Ti4PtLi (P4/mmm)

Ti4PtLi was built from Ti4AuAg (P4/mmm) by replacing Au by Pt, then replacing Ag by Li.

Method
r2SCAN: meta-GGA DFT, gave the structure
HSE06: hybrid DFT, relaxed for itself
PBEsol: plane-wave DFT, relaxed for itself
PET-OMat-S: machine-learned potential, relaxed for itself

Computing times, on virtual CPUs of a shared Intel Xeon server
Method | k-points | One run
r2SCAN | 13×13×4 | 1.8 min on 1 CPU
PBEsol | 13×13×4 | 81 s on 1 CPU
r2SCAN+SOC | 13×13×4 | 2.3 min on 2 CPUs
HSE06 | 11×11×3 | 80 s on 4 CPUs
PET-OMat-S | n/a | under 1 s on 1 CPU
PBEsol+DMFT (w2dynamics) | 16×16×4 | not given
One run is the wall time to compute the 6-atom cell from scratch, at fixed geometry with those k-points, plus any analysis of its bands, orbitals and charges, which differs between methods. DMFT's k-points and times are for primitive cells, which can have fewer atoms, and one run covers its bands and all the iterations of its loop.

HSE06 tends to make a metal's bands too wide and its moments too large, so a GGA is often nearer to measurement. The density of states is a broadened average over interpolated bands, and can be 20% or more from the value at the Fermi level itself.

Structure
data_Ti4PtLi
_symmetry_space_group_name_H-M 'P4/mmm'
_symmetry_Int_Tables_number 123
_cell_length_a 3.057
_cell_length_b 3.057
_cell_length_c 10.755
_cell_angle_alpha 90
_cell_angle_beta 90
_cell_angle_gamma 90
loop_
_atom_site_label
_atom_site_fract_x
_atom_site_fract_y
_atom_site_fract_z
Ti1 0 0 0.3468
Ti2 0.5 0.5 0.1853
Li1 0 0 0
Pt1 0.5 0.5 0.5

Properties
Property | r2SCAN | HSE06 | PBEsol | PET-OMat-S
Formation energy (eV/atom) | −0.263 | −0.292 | −0.240 | −0.238
Volume per atom (Å³) | 16.75 | 16.61 | 16.30 | 16.93
Bulk modulus (GPa) | n/a | n/a | 75 | 64
Density of states at E_F (states/eV per atom) | 0.54 | 0.35 | 0.56 | n/a
Shear modulus (GPa) | n/a | n/a | 40 | 29
Debye temperature from elasticity (K) | n/a | n/a | 321 | 277
Highest phonon at Γ (cm⁻¹) | 389 | 390 | 390 | 379

It has no band gap in r2SCAN, and the states at the Fermi level are mainly Ti d. It has none in HSE06 either. Dynamical mean-field theory (PBEsol+DMFT in w2dynamics; U = 3.7 eV and J = 0.57 eV on Ti d) describes the paramagnet at 600 K. Such results depend on U and J. The paramagnet is a Fermi liquid. It has a mass enhancement of 1.2 and no large unscreened d moment.

Stability
At 0 K, r2SCAN finds no imaginary vibration at the zone centre.